Relaxed structures from a DFT study of B on O's site in In2O3 (Ia-3)

They can include metastable forms and reference structures, such as a clean host or a free molecule. Learned potentials proposed many of the starting structures, and made any amorphous part.

A periodic cell (BIn32O47, charge +1), relaxed in DD-RSH-CAM:
80
Lattice="0 0 -10.1568 0 10.1568 0 10.1568 0 0" pbc="T T T"
In 7.605 2.192 -10.13
In 0.001 5.121 -10.111
In 5.081 5.086 -10.115
In 7.621 7.269 -10.109
In 2.54 7.938 -10.101
In 5.095 10.146 -10.128
O 3.64 1.349 -9.233
O 6.497 3.734 -9.156
O 1.408 6.432 -9.128
O 8.747 8.819 -9.139
O 9.177 1.425 -8.891
O 0.95 3.657 -8.87
O 6.044 6.499 -8.773
O 4.13 8.731 -8.793
O 6.399 0.972 -8.733
O 3.719 4.105 -8.727
O 8.806 6.07 -8.699
O 1.365 9.187 -8.747
In 5.089 2.564 -7.968
In 10.149 7.655 -7.899
In 2.962 10.146 -7.677
In 2.197 5.113 -7.609
In 7.249 5.097 -7.598
In 7.899 10.137 -7.617
In 10.004 2.666 -7.381
In 5.058 7.624 -7.238
O 1.193 0.933 -6.882
O 4.16 1.42 -6.454
O 8.773 4.162 -6.457
O 3.73 6.079 -6.456
O 6.374 9.164 -6.455
O 6.014 3.695 -6.397
O 0.971 6.566 -6.378
O 9.063 8.707 -6.347
O 8.572 1.414 -6.203
O 1.383 3.798 -6.152
O 6.482 6.421 -6.028
O 3.618 8.86 -6.034
B 1.241 1.109 -5.578
In 7.586 2.887 -5.08
In 0.027 5.076 -5.073
In 2.837 2.417 -5.043
In 5.122 5.141 -5.038
In 2.54 7.297 -5.044
In 7.545 7.882 -5.013
In 5.077 10.155 -5.04
In 9.755 10.068 -4.871
O 6.524 1.33 -4.061
O 8.754 6.355 -4.069
O 3.798 3.83 -4.022
O 1.465 8.767 -3.945
O 9.283 3.55 -3.73
O 4.117 6.521 -3.69
O 6.009 8.732 -3.694
O 6.493 4.102 -3.632
O 1.367 6.012 -3.641
O 3.815 0.993 -3.526
O 8.696 9.006 -3.496
In 5.16 2.558 -2.798
In 0.05 7.546 -2.813
In 2.904 5.12 -2.482
In 7.975 5.087 -2.507
In 2.328 10.032 -2.507
In 7.222 10.138 -2.474
In 10.085 2.625 -2.066
In 5.099 7.595 -2.142
O 8.827 0.972 -1.44
O 1.349 4.136 -1.384
O 6.436 6.048 -1.375
O 6.077 1.414 -1.291
O 4.122 3.678 -1.317
O 9.191 6.486 -1.302
O 0.992 8.716 -1.279
O 3.776 9.132 -1.342
O 1.427 1.365 -1.245
O 8.707 3.764 -0.931
O 3.665 6.418 -0.921
O 6.506 8.803 -0.921
In 2.544 2.897 -0.022
In 10.154 10.133 -0.013
